Relaxed structures: MgTe

The crystal structure of MgTe at 3 GPa was changed from wurtzite to NiAs type, rocksalt or zinc blende. The composition was held, and the atoms and the lattice relaxed at 3 GPa within each structure's symmetry.

MgTe (P63/mmc), at 3 GPa, relaxed in PBE:
{"group": "P6_3/mmc", "cell": {"a": 4.15, "c": 6.757}, "sites": [["Mg", "2a", 0, 0, 0], ["Te", "2c", "1/3", "2/3", 0.25]]}

MgTe (Fm-3m), at 3 GPa, relaxed in PBE:
{"group": "Fm-3m", "cell": {"a": 5.862}, "sites": [["Mg", "4a", 0, 0, 0], ["Te", "4b", 0, 0, 0.5]]}

MgTe (F-43m), at 3 GPa, relaxed in PBE:
{"group": "F-43m", "cell": {"a": 6.347}, "sites": [["Mg", "4a", 0, 0, 0], ["Te", "4d", 0.25, 0.25, 0.75]]}
